Relaxed structures: Ca2Zn3GaGe4

In Ca2Zn3GaGe4, one Ge atom in 12 (site 1 of 3) was replaced by Si or Bi. All runs used one cell of 30 atoms, in which the atoms and the lattice relaxed.

Ca2Zn3GaGe4 (C222), relaxed in PBEsol (our DFT code):
{"group": "C222", "cell": {"a": 6.113, "b": 6.115, "c": 10.32}, "sites": [["Ca", "4k", 0.25, 0.25, 0.7442], ["Ga", "2b", 0, 0.5, 0], ["Ge", "2c", 0, 0.5, 0.5], ["Ge", "2d", 0, 0, 0.5], ["Ge", "4k", 0.25, 0.25, 0.1357], ["Zn", "2a", 0, 0, 0], ["Zn", "4k", 0.25, 0.25, 0.3687]]}

Ca2Zn3GaGe4 (C222), relaxed in SG4 (VASP):
{"group": "C222", "cell": {"a": 6.103, "b": 6.113, "c": 10.333}, "sites": [["Ca", "4k", 0.25, 0.25, 0.7447], ["Ga", "2b", 0, 0.5, 0], ["Ge", "2c", 0, 0.5, 0.5], ["Ge", "2d", 0, 0, 0.5], ["Ge", "4k", 0.25, 0.25, 0.1357], ["Zn", "2a", 0, 0, 0], ["Zn", "4k", 0.25, 0.25, 0.3685]]}

Ca2Zn3GaGe4 (C222), relaxed in r2SCAN+SOC (our DFT code):
{"group": "C222", "cell": {"a": 6.145, "b": 6.154, "c": 10.37}, "sites": [["Ca", "4k", 0.25, 0.25, 0.7415], ["Ga", "2b", 0, 0.5, 0], ["Ge", "2c", 0, 0.5, 0.5], ["Ge", "2d", 0, 0, 0.5], ["Ge", "4k", 0.25, 0.25, 0.136], ["Zn", "2a", 0, 0, 0], ["Zn", "4k", 0.25, 0.25, 0.3694]]}

Si substituting for Ge (site 1 of 3) in Ca2Zn3GaGe4 (C222), 1 in 12, relaxed in r2SCAN (our DFT code):
{"group": "C222", "cell": {"a": 6.133, "b": 18.404, "c": 10.368}, "sites": [["Ca", "4k", 0.25, 0.25, 0.7401], ["Ca", "8l", 0.2484, 0.0833, 0.2585], ["Ga", "2b", 0, 0.5, 0], ["Ga", "4g", 0, 0.1667, 0], ["Ge", "2d", 0, 0, 0.5], ["Ge", "4h", 0, 0.1652, 0.5], ["Ge", "4h", 0, 0.3339, 0.5], ["Ge", "4k", 0.25, 0.25, 0.1364], ["Ge", "8l", 0.2497, 0.4167, 0.8635], ["Si", "2c", 0, 0.5, 0.5], ["Zn", "2a", 0, 0, 0], ["Zn", "4g", 0, 0.3334, 0], ["Zn", "4k", 0.25, 0.25, 0.3702], ["Zn", "8l", 0.2431, 0.4187, 0.6299]]}

Si substituting for Ge (site 1 of 3) in Ca2Zn3GaGe4 (C222), 1 in 12, relaxed in PBEsol (our DFT code):
{"group": "C222", "cell": {"a": 6.099, "b": 18.288, "c": 10.314}, "sites": [["Ca", "4k", 0.25, 0.25, 0.7428], ["Ca", "8l", 0.2488, 0.0831, 0.2564], ["Ga", "2b", 0, 0.5, 0], ["Ga", "4g", 0, 0.1667, 0], ["Ge", "2d", 0, 0, 0.5], ["Ge", "4h", 0, 0.1653, 0.5], ["Ge", "4h", 0, 0.3338, 0.5], ["Ge", "4k", 0.25, 0.25, 0.1362], ["Ge", "8l", 0.2498, 0.4167, 0.8636], ["Si", "2c", 0, 0.5, 0.5], ["Zn", "2a", 0, 0, 0], ["Zn", "4g", 0, 0.3335, 0], ["Zn", "4k", 0.25, 0.25, 0.3694], ["Zn", "8l", 0.2431, 0.4187, 0.6304]]}

Si substituting for Ge (site 1 of 3) in Ca2Zn3GaGe4 (C222), 1 in 12, relaxed in SG4 (VASP):
{"group": "C222", "cell": {"a": 6.096, "b": 18.26, "c": 10.328}, "sites": [["Ca", "4k", 0.25, 0.25, 0.7432], ["Ca", "8l", 0.2489, 0.0832, 0.2561], ["Ga", "2b", 0, 0.5, 0], ["Ga", "4g", 0, "1/6", 0], ["Ge", "2d", 0, 0, 0.5], ["Ge", "4h", 0, 0.1652, 0.5], ["Ge", "4h", 0, 0.3339, 0.5], ["Ge", "4k", 0.25, 0.25, 0.1363], ["Ge", "8l", 0.2498, 0.4167, 0.8635], ["Si", "2c", 0, 0.5, 0.5], ["Zn", "2a", 0, 0, 0], ["Zn", "4g", 0, 0.3334, 0], ["Zn", "4k", 0.25, 0.25, 0.3694], ["Zn", "8l", 0.2433, 0.4187, 0.6305]]}

Si substituting for Ge (site 1 of 3) in Ca2Zn3GaGe4 (C222), 1 in 12, relaxed in HSE06 (our DFT code):
{"group": "C222", "cell": {"a": 6.172, "b": 18.49, "c": 10.478}, "sites": [["Ca", "4k", 0.25, 0.25, 0.7391], ["Ca", "8l", 0.2483, 0.0832, 0.2602], ["Ga", "2b", 0, 0.5, 0], ["Ga", "4g", 0, 0.1667, 0], ["Ge", "2d", 0, 0, 0.5], ["Ge", "4h", 0, 0.1653, 0.5], ["Ge", "4h", 0, 0.3338, 0.5], ["Ge", "4k", 0.25, 0.25, 0.1362], ["Ge", "8l", 0.2497, 0.4168, 0.8635], ["Si", "2c", 0, 0.5, 0.5], ["Zn", "2a", 0, 0, 0], ["Zn", "4g", 0, 0.3334, 0], ["Zn", "4k", 0.25, 0.25, 0.3694], ["Zn", "8l", 0.2433, 0.4185, 0.6305]]}

Si substituting for Ge (site 1 of 3) in Ca2Zn3GaGe4 (C222), 1 in 12, relaxed in optB88-vdW (CP2K):
{"group": "C222", "cell": {"a": 6.256, "b": 18.871, "c": 10.559}, "sites": [["Ca", "4k", 0.25, 0.25, 0.7434], ["Ca", "8l", 0.2472, 0.083, 0.2565], ["Ga", "2b", 0, 0.5, 0], ["Ga", "4g", 0, 0.1663, 0], ["Ge", "2d", 0, 0, 0.5], ["Ge", "4h", 0, 0.1649, 0.5], ["Ge", "4h", 0, 0.333, 0.5], ["Ge", "4k", 0.25, 0.25, 0.1358], ["Ge", "8l", 0.2495, 0.4169, 0.8633], ["Si", "2c", 0, 0.5, 0.5], ["Zn", "2a", 0, 0, 0], ["Zn", "4g", 0, 0.3336, 0], ["Zn", "4k", 0.25, 0.25, 0.3686], ["Zn", "8l", 0.2392, 0.4192, 0.6307]]}

Bi substituting for Ge (site 1 of 3) in Ca2Zn3GaGe4 (C222), 1 in 12, relaxed in r2SCAN (our DFT code):
{"group": "C222", "cell": {"a": 6.238, "b": 18.839, "c": 10.334}, "sites": [["Bi", "2c", 0, 0.5, 0.5], ["Ca", "4k", 0.25, 0.25, 0.7486], ["Ca", "8l", 0.2495, 0.4139, 0.2489], ["Ga", "2b", 0, 0.5, 0], ["Ga", "4g", 0, 0.1671, 0], ["Ge", "2d", 0, 0, 0.5], ["Ge", "4h", 0, 0.1731, 0.5], ["Ge", "4h", 0, 0.3298, 0.5], ["Ge", "4k", 0.25, 0.25, 0.1321], ["Ge", "8l", 0.2495, 0.0838, 0.8681], ["Zn", "2a", 0, 0, 0], ["Zn", "4g", 0, 0.3328, 0], ["Zn", "4k", 0.25, 0.25, 0.3652], ["Zn", "8l", 0.2251, 0.0913, 0.6344]]}

Bi substituting for Ge (site 1 of 3) in Ca2Zn3GaGe4 (C222), 1 in 12, relaxed in PBEsol (our DFT code):
{"group": "C222", "cell": {"a": 6.206, "b": 18.711, "c": 10.286}, "sites": [["Bi", "2c", 0, 0.5, 0.5], ["Ca", "4k", 0.25, 0.25, 0.7502], ["Ca", "8l", 0.2498, 0.414, 0.247], ["Ga", "2b", 0, 0.5, 0], ["Ga", "4g", 0, 0.1671, 0], ["Ge", "2d", 0, 0, 0.5], ["Ge", "4h", 0, 0.1727, 0.5], ["Ge", "4h", 0, 0.3303, 0.5], ["Ge", "4k", 0.25, 0.25, 0.1321], ["Ge", "8l", 0.2499, 0.0837, 0.8683], ["Zn", "2a", 0, 0, 0], ["Zn", "4g", 0, 0.3328, 0], ["Zn", "4k", 0.25, 0.25, 0.3651], ["Zn", "8l", 0.2254, 0.0913, 0.6352]]}

Bi substituting for Ge (site 1 of 3) in Ca2Zn3GaGe4 (C222), 1 in 12, relaxed in SG4 (VASP):
{"group": "C222", "cell": {"a": 6.201, "b": 18.689, "c": 10.295}, "sites": [["Bi", "2c", 0, 0.5, 0.5], ["Ca", "4k", 0.25, 0.25, 0.7505], ["Ca", "8l", 0.2499, 0.4141, 0.2471], ["Ga", "2b", 0, 0.5, 0], ["Ga", "4g", 0, 0.1669, 0], ["Ge", "2d", 0, 0, 0.5], ["Ge", "4h", 0, 0.1727, 0.5], ["Ge", "4h", 0, 0.3303, 0.5], ["Ge", "4k", 0.25, 0.25, 0.1318], ["Ge", "8l", 0.2499, 0.4164, 0.8683], ["Zn", "2a", 0, 0, 0], ["Zn", "4g", 0, 0.3329, 0], ["Zn", "4k", 0.25, 0.25, 0.3648], ["Zn", "8l", 0.226, 0.0912, 0.6351]]}

Bi substituting for Ge (site 1 of 3) in Ca2Zn3GaGe4 (C222), 1 in 12, relaxed in r2SCAN+SOC (our DFT code):
{"group": "C222", "cell": {"a": 6.234, "b": 18.856, "c": 10.329}, "sites": [["Bi", "2c", 0, 0.5, 0.5], ["Ca", "4k", 0.25, 0.25, 0.7493], ["Ca", "8l", 0.2494, 0.4138, 0.2489], ["Ga", "2b", 0, 0.5, 0], ["Ga", "4g", 0, 0.1669, 0], ["Ge", "2d", 0, 0, 0.5], ["Ge", "4h", 0, 0.1734, 0.5], ["Ge", "4h", 0, 0.3294, 0.5], ["Ge", "4k", 0.25, 0.25, 0.1317], ["Ge", "8l", 0.2496, 0.0837, 0.868], ["Zn", "2a", 0, 0, 0], ["Zn", "4g", 0, 0.3329, 0], ["Zn", "4k", 0.25, 0.25, 0.3647], ["Zn", "8l", 0.2248, 0.0916, 0.6344]]}

Bi substituting for Ge (site 1 of 3) in Ca2Zn3GaGe4 (C222), 1 in 12, relaxed in HSE06 (our DFT code):
{"group": "C222", "cell": {"a": 6.266, "b": 18.943, "c": 10.452}, "sites": [["Bi", "2c", 0, 0.5, 0.5], ["Ca", "4k", 0.25, 0.25, 0.7481], ["Ca", "8l", 0.2488, 0.4142, 0.2504], ["Ga", "2b", 0, 0.5, 0], ["Ga", "4g", 0, 0.1668, 0], ["Ge", "2d", 0, 0, 0.5], ["Ge", "4h", 0, 0.1734, 0.5], ["Ge", "4h", 0, 0.3293, 0.5], ["Ge", "4k", 0.25, 0.25, 0.1316], ["Ge", "8l", 0.2495, 0.0837, 0.8677], ["Zn", "2a", 0, 0, 0], ["Zn", "4g", 0, 0.333, 0], ["Zn", "4k", 0.25, 0.25, 0.3637], ["Zn", "8l", 0.2261, 0.0912, 0.6346]]}

Bi substituting for Ge (site 1 of 3) in Ca2Zn3GaGe4 (C222), 1 in 12, relaxed in optB88-vdW (CP2K):
{"group": "C222", "cell": {"a": 6.382, "b": 19.262, "c": 10.529}, "sites": [["Bi", "2c", 0, 0.5, 0.5], ["Ca", "4k", 0.25, 0.25, 0.7508], ["Ca", "8l", 0.2497, 0.4137, 0.2473], ["Ga", "2b", 0, 0.5, 0], ["Ga", "4g", 0, 0.1671, 0], ["Ge", "2d", 0, 0, 0.5], ["Ge", "4h", 0, 0.1728, 0.5], ["Ge", "4h", 0, 0.3301, 0.5], ["Ge", "4k", 0.25, 0.25, 0.1319], ["Ge", "8l", 0.2498, 0.0836, 0.8685], ["Zn", "2a", 0, 0, 0], ["Zn", "4g", 0, 0.3331, 0], ["Zn", "4k", 0.25, 0.25, 0.3643], ["Zn", "8l", 0.2242, 0.0921, 0.6361]]}
